Relaxed structures: TiNbCo6

Biaxial strain was applied to TiNbCo6 in the (001) plane. Positive strain is tensile. The atoms and the rest of the lattice relaxed, so that the only stress is the imposed one.

TiNbCo6 (P4/mmm), -1.5% biaxial strain in the (001) plane, relaxed in r2SCAN (VASP):
{"group": "P4/mmm", "cell": {"a": 3.521, "c": 7.238}, "sites": [["Co", "1c", 0.5, 0.5, 0], ["Co", "1d", 0.5, 0.5, 0.5], ["Co", "4i", 0, 0.5, 0.2535], ["Nb", "1a", 0, 0, 0], ["Ti", "1b", 0, 0, 0.5]]}

TiNbCo6 (P4/mmm), -1.5% biaxial strain in the (001) plane, relaxed in PBEsol (VASP):
{"group": "P4/mmm", "cell": {"a": 3.503, "c": 7.207}, "sites": [["Co", "1c", 0.5, 0.5, 0], ["Co", "1d", 0.5, 0.5, 0.5], ["Co", "4i", 0, 0.5, 0.254], ["Nb", "1a", 0, 0, 0], ["Ti", "1b", 0, 0, 0.5]]}

TiNbCo6 (P4/mmm), -0.75% biaxial strain in the (001) plane, relaxed in r2SCAN (VASP):
{"group": "P4/mmm", "cell": {"a": 3.547, "c": 7.185}, "sites": [["Co", "1c", 0.5, 0.5, 0], ["Co", "1d", 0.5, 0.5, 0.5], ["Co", "4i", 0, 0.5, 0.2536], ["Nb", "1a", 0, 0, 0], ["Ti", "1b", 0, 0, 0.5]]}

TiNbCo6 (P4/mmm), -0.75% biaxial strain in the (001) plane, relaxed in PBEsol (VASP):
{"group": "P4/mmm", "cell": {"a": 3.53, "c": 7.149}, "sites": [["Co", "1c", 0.5, 0.5, 0], ["Co", "1d", 0.5, 0.5, 0.5], ["Co", "4i", 0, 0.5, 0.254], ["Nb", "1a", 0, 0, 0], ["Ti", "1b", 0, 0, 0.5]]}

TiNbCo6 (P4/mmm), +0.75% biaxial strain in the (001) plane, relaxed in r2SCAN (VASP):
{"group": "P4/mmm", "cell": {"a": 3.601, "c": 7.077}, "sites": [["Co", "1c", 0.5, 0.5, 0], ["Co", "1d", 0.5, 0.5, 0.5], ["Co", "4i", 0, 0.5, 0.2536], ["Nb", "1a", 0, 0, 0], ["Ti", "1b", 0, 0, 0.5]]}

TiNbCo6 (P4/mmm), +0.75% biaxial strain in the (001) plane, relaxed in PBEsol (VASP):
{"group": "P4/mmm", "cell": {"a": 3.583, "c": 7.034}, "sites": [["Co", "1c", 0.5, 0.5, 0], ["Co", "1d", 0.5, 0.5, 0.5], ["Co", "4i", 0, 0.5, 0.2542], ["Nb", "1a", 0, 0, 0], ["Ti", "1b", 0, 0, 0.5]]}

TiNbCo6 (P4/mmm), +1.5% biaxial strain in the (001) plane, relaxed in r2SCAN (VASP):
{"group": "P4/mmm", "cell": {"a": 3.628, "c": 7.024}, "sites": [["Co", "1c", 0.5, 0.5, 0], ["Co", "1d", 0.5, 0.5, 0.5], ["Co", "4i", 0, 0.5, 0.2537], ["Nb", "1a", 0, 0, 0], ["Ti", "1b", 0, 0, 0.5]]}

TiNbCo6 (P4/mmm), +1.5% biaxial strain in the (001) plane, relaxed in PBEsol (VASP):
{"group": "P4/mmm", "cell": {"a": 3.61, "c": 6.979}, "sites": [["Co", "1c", 0.5, 0.5, 0], ["Co", "1d", 0.5, 0.5, 0.5], ["Co", "4i", 0, 0.5, 0.2543], ["Nb", "1a", 0, 0, 0], ["Ti", "1b", 0, 0, 0.5]]}

TiNbCo6 (P4/mmm), +1.5% biaxial strain in the (001) plane, other dimensions held, relaxed in r2SCAN (VASP):
{"group": "P4/mmm", "cell": {"a": 3.628, "c": 7.131}, "sites": [["Co", "1c", 0.5, 0.5, 0], ["Co", "1d", 0.5, 0.5, 0.5], ["Co", "4i", 0, 0.5, 0.2533], ["Nb", "1a", 0, 0, 0], ["Ti", "1b", 0, 0, 0.5]]}

TiNbCo6 (P4/mmm), +1.5% biaxial strain in the (001) plane, other dimensions held, relaxed in PBEsol (VASP):
{"group": "P4/mmm", "cell": {"a": 3.61, "c": 7.091}, "sites": [["Co", "1c", 0.5, 0.5, 0], ["Co", "1d", 0.5, 0.5, 0.5], ["Co", "4i", 0, 0.5, 0.2539], ["Nb", "1a", 0, 0, 0], ["Ti", "1b", 0, 0, 0.5]]}
